Relaxed structures: GeSi3C3Sn

One point defect at a time was put into GeSi3C3Sn: Si vacancy (next to 3 C); Ge vacancy; H interstitial. The perfect cell has 32 atoms. Its lattice was held, and the atoms relaxed.

GeSi3C3Sn (P3m1), relaxed in PBEsol (VASP):
{"group": "P3m1", "cell": {"a": 3.349, "c": 11.434}, "sites": [["C", "1a", 0, 0, 0.0014], ["C", "1a", 0, 0, 0.4824], ["C", "1b", "1/3", "2/3", 0.2682], ["Ge", "1c", "2/3", "1/3", 0.7364], ["Si", "1a", 0, 0, 0.3161], ["Si", "1a", 0, 0, 0.8394], ["Si", "1c", "2/3", "1/3", 0.5286], ["Sn", "1b", "1/3", "2/3", 0.0756]]}

A neutral Si vacancy (next to 3 C) in GeSi3C3Sn (P3m1), 32-atom cell, relaxed in PBEsol (VASP):
{"group": "P3m1", "cell": {"a": 6.698, "c": 11.434}, "sites": [["C", "1b", "1/3", "2/3", 0.5105], ["C", "1b", "1/3", "2/3", 0.992], ["C", "1c", "2/3", "1/3", 0.7333], ["C", "3d", 0.1668, 0.3336, 0.7245], ["C", "3d", 0.3268, 0.1634, 0.997], ["C", "3d", 0.3443, 0.1721, 0.5121], ["Ge", "1a", 0, 0, 0.4349], ["Ge", "3d", 0.509, 0.0179, 0.2532], ["Si", "1b", "1/3", "2/3", 0.1525], ["Si", "1b", "1/3", "2/3", 0.6763], ["Si", "3d", 0.2528, 0.1264, 0.157], ["Si", "3d", 0.3351, 0.1675, 0.6769], ["Si", "3d", 0.5027, 0.0055, 0.4643], ["Sn", "1c", "2/3", "1/3", 0.9309], ["Sn", "3d", 0.166, 0.332, 0.9166]]}

A neutral Ge vacancy in GeSi3C3Sn (P3m1), 32-atom cell, relaxed in PBEsol (VASP):
{"group": "P3m1", "cell": {"a": 6.698, "c": 11.434}, "sites": [["C", "1b", "1/3", "2/3", 0.5171], ["C", "1b", "1/3", "2/3", 0.9985], ["C", "1c", "2/3", "1/3", 0.7383], ["C", "3d", 0.1668, 0.3337, 0.7313], ["C", "3d", 0.327, 0.1635, 0.0038], ["C", "3d", 0.3357, 0.1678, 0.5176], ["Ge", "3d", 0.5091, 0.0182, 0.2591], ["Si", "1a", 0, 0, 0.4515], ["Si", "1b", "1/3", "2/3", 0.159], ["Si", "1b", "1/3", "2/3", 0.6831], ["Si", "3d", 0.2515, 0.1257, 0.1642], ["Si", "3d", 0.3343, 0.1671, 0.6835], ["Si", "3d", 0.5015, 0.0031, 0.4695], ["Sn", "1c", "2/3", "1/3", 0.9374], ["Sn", "3d", 0.1659, 0.3318, 0.9236]]}

A neutral H interstitial in GeSi3C3Sn (P3m1), 32-atom cell, relaxed in PBEsol (VASP):
{"group": "P3m1", "cell": {"a": 6.698, "c": 11.434}, "sites": [["C", "1b", "1/3", "2/3", 0.5122], ["C", "1b", "1/3", "2/3", 0.9946], ["C", "1c", "2/3", "1/3", 0.7278], ["C", "3d", 0.1694, 0.3388, 0.7277], ["C", "3d", 0.3323, 0.1662, 0.9928], ["C", "3d", 0.3432, 0.1716, 0.5108], ["Ge", "1a", 0, 0, 0.2689], ["Ge", "3d", 0.5019, 0.0038, 0.2562], ["H", "1a", 0, 0, 0.6257], ["Si", "1a", 0, 0, 0.4877], ["Si", "1b", "1/3", "2/3", 0.1557], ["Si", "1b", "1/3", "2/3", 0.6796], ["Si", "3d", 0.323, 0.1615, 0.1542], ["Si", "3d", 0.3316, 0.1658, 0.6781], ["Si", "3d", 0.5017, 0.0033, 0.4645], ["Sn", "1c", "2/3", "1/3", 0.9194], ["Sn", "3d", 0.1673, 0.3347, 0.9189]]}
